Crystal record: Na2PtI6 (Fm-3m)

Na2PtI6 was built from Rb2PtI6 (Fm-3m) by replacing Rb by Na.

r2SCAN: meta-GGA DFT (VASP), gave the structure
HSE06@PBE: hybrid DFT (GPAW), at the r2SCAN geometry
PBEsol: plane-wave DFT (VASP), relaxed for itself

Computing times, on virtual CPUs of a shared server
Method | k-points | One run
r2SCAN (VASP) | 4×4×4 | not given
r2SCAN (GPAW) | 4×4×4 | 2.4 min on 2 CPUs
PBEsol (VASP) | 4×4×4 | not given
rSCAN (Quantum ESPRESSO) | 4×4×4 | not given
HSE06@PBE (GPAW) | 2×2×2 | 60 s on 2 CPUs
One run is the wall time to compute the 9-atom cell from scratch, at fixed geometry with those k-points, plus any analysis of its bands, orbitals and charges, which differs between methods.

A machine-learned potential finds that this structure, once disturbed, distorts and gains at least 84 meV per atom. Spin-orbit coupling is left out of the properties listed below, though the crystal holds I and Pt. The formation energy's elemental references include the I2 molecule.

The crystal is cubic (Fm-3m). Its primitive cell in JSON:
{"lattice_angstrom": [[0.0, 5.5676, 5.5676], [5.5676, 0.0, 5.5676], [5.5676, 5.5676, 0.0]], "species": ["Na", "Na", "I", "I", "I", "I", "I", "I", "Pt"], "fractional": [[0.25, 0.25, 0.25], [0.75, 0.75, 0.75], [0.2407, 0.2407, 0.7593], [0.7593, 0.7593, 0.2407], [0.2407, 0.7593, 0.2407], [0.7593, 0.2407, 0.7593], [0.2407, 0.7593, 0.7593], [0.7593, 0.2407, 0.2407], [0.0, 0.0, 0.0]]}

Method | Band gap (eV) | Formation energy (eV/atom) | Volume per atom (Å³) | Harmonic-mean electron mass (m_e)
r2SCAN | 0.43 | −0.816 | 38.35 | 0.307
HSE06@PBE | 0.90 | n/a | n/a | n/a
PBEsol | 0.04 | −0.755 | 36.20 | n/a

In r2SCAN the gap is nearly direct; the valence edge is mainly I p; the conduction edge is mainly Pt d and I p.

At 0 K, PBEsol finds it unstable, with imaginary vibration at the zone centre (down to 72i cm⁻¹).